Relaxed structures: MgLa2Sn9

In MgLa2Sn9, one Sn atom in 18 (site 3 of 4) was replaced by Ga, As or Pb. All runs used one cell of 24 atoms, in which the atoms and the lattice relaxed.

MgLa2Sn9 (P4/mmm), relaxed in rev-vdW-DF2 (CP2K):
{"group": "P4/mmm", "cell": {"a": 4.842, "c": 14.617}, "sites": [["La", "2g", 0, 0, 0.3388], ["Mg", "1a", 0, 0, 0], ["Sn", "1c", 0.5, 0.5, 0], ["Sn", "2e", 0, 0.5, 0.5], ["Sn", "2h", 0.5, 0.5, 0.3287], ["Sn", "4i", 0, 0.5, 0.1593]]}

Ga substituting for Sn (site 3 of 4) in MgLa2Sn9 (P4/mmm), 1 in 18, relaxed in r2SCAN (our DFT code):
{"group": "I4mm", "cell": {"a": 6.732, "c": 28.244}, "sites": [["Ga", "2a", 0, 0, 0.1703], ["La", "4b", 0, 0.5, 0.166], ["La", "4b", 0, 0.5, 0.3309], ["Mg", "4b", 0, 0.5, 0.4997], ["Sn", "2a", 0, 0, 0.0009], ["Sn", "2a", 0, 0, 0.3387], ["Sn", "2a", 0, 0, 0.5026], ["Sn", "2a", 0, 0, 0.6655], ["Sn", "2a", 0, 0, 0.8374], ["Sn", "8c", 0.2461, 0.2461, 0.0779], ["Sn", "8c", 0.2474, 0.2474, 0.248], ["Sn", "8c", 0.2495, 0.2495, 0.4219]]}

Ga substituting for Sn (site 3 of 4) in MgLa2Sn9 (P4/mmm), 1 in 18, relaxed in PBEsol (our DFT code):
{"group": "I4mm", "cell": {"a": 6.657, "c": 27.862}, "sites": [["Ga", "2a", 0, 0, 0.1654], ["La", "4b", 0, 0.5, 0.1671], ["La", "4b", 0, 0.5, 0.3316], ["Mg", "4b", 0, 0.5, 0.0008], ["Sn", "2a", 0, 0, 0.0001], ["Sn", "2a", 0, 0, 0.3359], ["Sn", "2a", 0, 0, 0.5017], ["Sn", "2a", 0, 0, 0.6642], ["Sn", "2a", 0, 0, 0.8346], ["Sn", "8c", 0.2461, 0.2461, 0.0797], ["Sn", "8c", 0.2471, 0.2471, 0.2487], ["Sn", "8c", 0.2496, 0.2496, 0.4213]]}

As substituting for Sn (site 3 of 4) in MgLa2Sn9 (P4/mmm), 1 in 18, relaxed in r2SCAN (our DFT code):
{"group": "I4mm", "cell": {"a": 6.673, "c": 28.712}, "sites": [["As", "2a", 0, 0, 0.1674], ["La", "4b", 0, 0.5, 0.1676], ["La", "4b", 0, 0.5, 0.3323], ["Mg", "4b", 0, 0.5, 0.4996], ["Sn", "2a", 0, 0, 0.3349], ["Sn", "2a", 0, 0, 0.5011], ["Sn", "2a", 0, 0, 0.6646], ["Sn", "2a", 0, 0, 0.8344], ["Sn", "2a", 0, 0, 0.9994], ["Sn", "8c", 0.247, 0.247, 0.2498], ["Sn", "8c", 0.2484, 0.2484, 0.0777], ["Sn", "8c", 0.2493, 0.2493, 0.4222]]}

As substituting for Sn (site 3 of 4) in MgLa2Sn9 (P4/mmm), 1 in 18, relaxed in PBEsol (our DFT code):
{"group": "I4mm", "cell": {"a": 6.595, "c": 28.377}, "sites": [["As", "2a", 0, 0, 0.1663], ["La", "4b", 0, 0.5, 0.168], ["La", "4b", 0, 0.5, 0.3318], ["Mg", "4b", 0, 0.5, 0.4999], ["Sn", "2a", 0, 0, 0.335], ["Sn", "2a", 0, 0, 0.5011], ["Sn", "2a", 0, 0, 0.665], ["Sn", "2a", 0, 0, 0.8342], ["Sn", "2a", 0, 0, 0.9995], ["Sn", "8c", 0.2474, 0.2474, 0.2496], ["Sn", "8c", 0.2477, 0.2477, 0.0793], ["Sn", "8c", 0.2492, 0.2492, 0.421]]}

As substituting for Sn (site 3 of 4) in MgLa2Sn9 (P4/mmm), 1 in 18, relaxed in rev-vdW-DF2 (CP2K):
{"group": "I4mm", "cell": {"a": 6.73, "c": 29.915}, "sites": [["As", "2a", 0, 0, 0.1675], ["La", "4b", 0, 0.5, 0.1696], ["La", "4b", 0, 0.5, 0.3298], ["Mg", "4b", 0, 0.5, 0.4989], ["Sn", "2a", 0, 0, 0.3347], ["Sn", "2a", 0, 0, 0.5027], ["Sn", "2a", 0, 0, 0.665], ["Sn", "2a", 0, 0, 0.8345], ["Sn", "2a", 0, 0, 0.9996], ["Sn", "8c", 0.2462, 0.2462, 0.081], ["Sn", "8c", 0.2474, 0.2474, 0.2494], ["Sn", "8c", 0.2488, 0.2488, 0.4194]]}

Pb substituting for Sn (site 3 of 4) in MgLa2Sn9 (P4/mmm), 1 in 18, relaxed in r2SCAN (our DFT code):
{"group": "I4mm", "cell": {"a": 6.779, "c": 28.301}, "sites": [["La", "4b", 0, 0.5, 0.1678], ["La", "4b", 0, 0.5, 0.333], ["Mg", "4b", 0, 0.5, 0.4996], ["Pb", "2a", 0, 0, 0.1632], ["Sn", "2a", 0, 0, 0.0003], ["Sn", "2a", 0, 0, 0.3362], ["Sn", "2a", 0, 0, 0.499], ["Sn", "2a", 0, 0, 0.6639], ["Sn", "2a", 0, 0, 0.8361], ["Sn", "8c", 0.2473, 0.2473, 0.7507], ["Sn", "8c", 0.2479, 0.2479, 0.5768], ["Sn", "8c", 0.2495, 0.2495, 0.9226]]}

Pb substituting for Sn (site 3 of 4) in MgLa2Sn9 (P4/mmm), 1 in 18, relaxed in PBEsol (our DFT code):
{"group": "I4mm", "cell": {"a": 6.7, "c": 27.97}, "sites": [["La", "4b", 0, 0.5, 0.1681], ["La", "4b", 0, 0.5, 0.3326], ["Mg", "4b", 0, 0.5, 0.4996], ["Pb", "2a", 0, 0, 0.1639], ["Sn", "2a", 0, 0, 0.0002], ["Sn", "2a", 0, 0, 0.3358], ["Sn", "2a", 0, 0, 0.4992], ["Sn", "2a", 0, 0, 0.6644], ["Sn", "2a", 0, 0, 0.8358], ["Sn", "8c", 0.2478, 0.2478, 0.7506], ["Sn", "8c", 0.2481, 0.2481, 0.5779], ["Sn", "8c", 0.2496, 0.2496, 0.9215]]}

Pb substituting for Sn (site 3 of 4) in MgLa2Sn9 (P4/mmm), 1 in 18, relaxed in rev-vdW-DF2 (CP2K):
{"group": "I4mm", "cell": {"a": 6.87, "c": 29.173}, "sites": [["La", "4b", 0, 0.5, 0.1698], ["La", "4b", 0, 0.5, 0.3313], ["Mg", "4b", 0, 0.5, 0.4977], ["Pb", "2a", 0, 0, 0.1639], ["Sn", "2a", 0, 0, 0.0008], ["Sn", "2a", 0, 0, 0.3361], ["Sn", "2a", 0, 0, 0.4996], ["Sn", "2a", 0, 0, 0.6647], ["Sn", "2a", 0, 0, 0.8361], ["Sn", "8c", 0.2481, 0.2481, 0.579], ["Sn", "8c", 0.2487, 0.2487, 0.7507], ["Sn", "8c", 0.2496, 0.2496, 0.9206]]}
